Relaxed structures: Ga4AlP3Sb2

In Ga4AlP3Sb2, every Ga atom was replaced by B or In. Each began in the structure of Ga4AlP3Sb2, and the atoms and the lattice relaxed within its symmetry.

Ga4AlP3Sb2 (Imm2), relaxed in PBEsol (VASP):
{"group": "Imm2", "cell": {"a": 4.044, "b": 4.045, "c": 28.543}, "sites": [["Al", "2b", 0, 0.5, 0.4137], ["Ga", "2b", 0, 0.5, 0.005], ["Ga", "2b", 0, 0.5, 0.1866], ["Ga", "2b", 0, 0.5, 0.5956], ["Ga", "2b", 0, 0.5, 0.7995], ["P", "2a", 0, 0, 0.1411], ["P", "2a", 0, 0, 0.5503], ["P", "2a", 0, 0, 0.9592], ["Sb", "2a", 0, 0, 0.3558], ["Sb", "2a", 0, 0, 0.7433]]}

B4AlP3Sb2 (Imm2), relaxed in PBEsol (VASP):
{"group": "Imm2", "cell": {"a": 3.427, "b": 3.529, "c": 25.694}, "sites": [["Al", "2a", 0, 0, 0.5833], ["B", "2a", 0, 0, 0.2111], ["B", "2a", 0, 0, 0.4007], ["B", "2a", 0, 0, 0.8185], ["B", "2a", 0, 0, 0.9837], ["P", "2b", 0, 0.5, 0.3595], ["P", "2b", 0, 0.5, 0.5258], ["P", "2b", 0, 0.5, 0.9426], ["Sb", "2b", 0, 0.5, 0.1596], ["Sb", "2b", 0, 0.5, 0.7651]]}

In4AlP3Sb2 (Imm2), held on the lattice of Ga4AlP3Sb2, relaxed in r2SCAN (VASP):
{"group": "Imm2", "cell": {"a": 4.052, "b": 4.056, "c": 28.632}, "sites": [["Al", "2b", 0, 0.5, 0.4139], ["In", "2b", 0, 0.5, 0.1881], ["In", "2b", 0, 0.5, 0.594], ["In", "2b", 0, 0.5, 0.8045], ["In", "2b", 0, 0.5, 0.9999], ["P", "2a", 0, 0, 0.1411], ["P", "2a", 0, 0, 0.547], ["P", "2a", 0, 0, 0.9521], ["Sb", "2a", 0, 0, 0.3629], ["Sb", "2a", 0, 0, 0.7465]]}

In4AlP3Sb2 (Imm2), held on the lattice of Ga4AlP3Sb2, relaxed in PBEsol (VASP):
{"group": "Imm2", "cell": {"a": 4.044, "b": 4.045, "c": 28.542}, "sites": [["Al", "2b", 0, 0.5, 0.414], ["In", "2b", 0, 0.5, 0.188], ["In", "2b", 0, 0.5, 0.594], ["In", "2b", 0, 0.5, 0.8044], ["In", "2b", 0, 0.5, 0], ["P", "2a", 0, 0, 0.1411], ["P", "2a", 0, 0, 0.547], ["P", "2a", 0, 0, 0.9522], ["Sb", "2a", 0, 0, 0.3628], ["Sb", "2a", 0, 0, 0.7465]]}
